Crystal record: BeAg2F4 (I-42m)

The starting structure is a calculated one from the Alexandria database (agm005859305).

Structure relaxed by r2SCAN in the program VASP. Also run on that structure: the hybrid HSE06 (VASP). Relaxed separately: PBEsol (GPAW) and the machine-learned potential PET-MAD-S 1.6.

Computing times, on virtual CPUs of a shared AMD EPYC server
Method | k-points | One run
r2SCAN (VASP) | 6×6×6 | not given
PBEsol (GPAW) | 6×6×6 | 72 s on 2 CPUs
OFR2 (VASP) | 6×6×6 | not given
SCAN (VASP) | 6×6×6 | not given
HSEsol (VASP) | 4×4×4 | not given
HSE06 (VASP) | 4×4×4 | not given
HSE06+BSE (VASP) | 6×6×6 | not given
PET-MAD-S 1.6 | n/a | under 1 s on 1 CPU
One run is the wall time to compute the 7-atom cell from scratch, at fixed geometry with those k-points, plus any analysis of its bands, orbitals and charges, which differs between methods. The time of a method with +BSE in its name includes its semilocal bands and screening, but not the run whose gap it borrows.

A machine-learned potential finds that this structure, once disturbed, distorts and gains at least 10 meV per atom. Optical values are for the mean permittivity over polarisations, from direct transitions, broadened by 0.1 eV or more, and lack excitons, local fields and phonons. They have a k-mesh of their own (14×14×14), which can leave them a few per cent off. For HSE06 they come from the transitions of r2SCAN, all moved by the difference between the direct gaps, which can jump by a few tenths of an eV where that gap changes its k-point or its bands. The onset of absorption is not the band gap. In tests on known crystals, it was typically 23% too low in PBEsol and 8% too low in r2SCAN, but 9% too high with the hybrid HSE06. In tests on transparent crystals, the index at 589 nm was typically 11% too high in PBEsol and 6% too high in r2SCAN, and 3 or 4% off with the hybrid HSE06. In tests on known crystals, the index and extinction at 193 nm were typically 0.1 off, and at times 0.6. A method whose gap is too narrow can find absorption in a crystal that is really transparent at that wavelength.

data_BeAg2F4
_symmetry_space_group_name_H-M 'I-42m'
_symmetry_Int_Tables_number 121
_cell_length_a 5.886
_cell_length_b 5.886
_cell_length_c 5.55
_cell_angle_alpha 90
_cell_angle_beta 90
_cell_angle_gamma 90
loop_
_atom_site_label
_atom_site_fract_x
_atom_site_fract_y
_atom_site_fract_z
Be1 0 0 0
F1 0.3453 0.3453 0.3413
Ag1 0 0.5 0

Property | r2SCAN | HSE06 | PBEsol | PET-MAD-S 1.6
Band gap (eV) | 1.90 | 3.33 | 1.32 | n/a
Formation energy (eV/atom) | −2.144 | n/a | −1.830 | −2.148
Volume per atom (Å³) | 13.74 | n/a | 13.71 | 13.62
Onset of strong absorption (10 per μm), in eV | 5.02 | 6.27 | 4.26 | n/a
Reflectance at 589 nm (%) | 6.0 | 4.8 | 7.9 | n/a
Refractive index at 589 nm | 1.65 | 1.56 | 1.78 | n/a
Extinction coefficient at 193 nm | 0.53 | 0.19 | 0.65 | n/a
Harmonic-mean electron mass (m_e) | 0.579 | n/a | 0.554 | n/a

In r2SCAN the gap is direct; the valence edge is mainly Ag d; the conduction edge is mainly Ag s. Excitons were added by the Bethe-Salpeter equation (HSE06+BSE, in VASP), on r2SCAN bands moved rigidly to the gap of HSE06. In tests, such excitons' binding energies lay 10 to 90% above those of published calculations. The ions are held still. In a polar crystal their screening weakens the real binding, at times severalfold if it is well under 1 eV. In HSE06+BSE, the lowest direct exciton's binding energy is 0.88 eV. The binding energy counts from the smallest direct gap, and that exciton is dark or weak.

At 0 K, PET-MAD-S 1.6 finds it unstable, with imaginary vibration at the zone centre (down to 39i cm⁻¹).